Relaxed structures: Ga2SSe2

In Ga2SSe2, every Ga atom was replaced by Al or In. Each began in the structure of Ga2SSe2, and the atoms and the lattice relaxed within its symmetry.

Al2SSe2 (Cm), relaxed in TM (VASP):
{"group": "Cm", "cell": {"a": 12.572, "b": 3.735, "c": 5.463, "beta": 115.33}, "sites": [["Al", "2a", 0.1582, 0, 0.1538], ["Al", "2a", 0.3365, 0.5, 0.8495], ["S", "2a", 0.1672, 0.5, 0.9124], ["Se", "2a", 0.0001, 0, 0.2629], ["Se", "2a", 0.3379, 0, 0.5713]]}

In2SSe2 (Cm), relaxed in PBEsol (Quantum ESPRESSO):
{"group": "Cm", "cell": {"a": 13.328, "b": 3.998, "c": 5.666, "beta": 114.44}, "sites": [["In", "2a", 0.1617, 0, 0.1488], ["In", "2a", 0.3427, 0.5, 0.8395], ["S", "2a", 0.3431, 0, 0.1144], ["Se", "2a", 0.0016, 0, 0.7088], ["Se", "2a", 0.1509, 0.5, 0.4385]]}

In2SSe2 (Cm), relaxed in TM (VASP):
{"group": "Cm", "cell": {"a": 13.407, "b": 3.993, "c": 5.689, "beta": 115.03}, "sites": [["In", "2a", 0.1619, 0, 0.1776], ["In", "2a", 0.3437, 0.5, 0.8448], ["S", "2a", 0.3434, 0, 0.5692], ["Se", "2a", 0.1517, 0.5, 0.8668], ["Se", "2a", 0.4993, 0.5, 0.2915]]}

Al2SSe2 (Cm), held on the lattice of Ga2SSe2, relaxed in TM (VASP):
{"group": "Cm", "cell": {"a": 12.6, "b": 3.742, "c": 5.465, "beta": 115.6}, "sites": [["Al", "2a", 0.1638, 0, 0.1505], ["Al", "2a", 0.342, 0.5, 0.847], ["S", "2a", 0.3327, 0, 0.0875], ["Se", "2a", 0.1622, 0.5, 0.428], ["Se", "2a", 0.4993, 0.5, 0.7369]]}
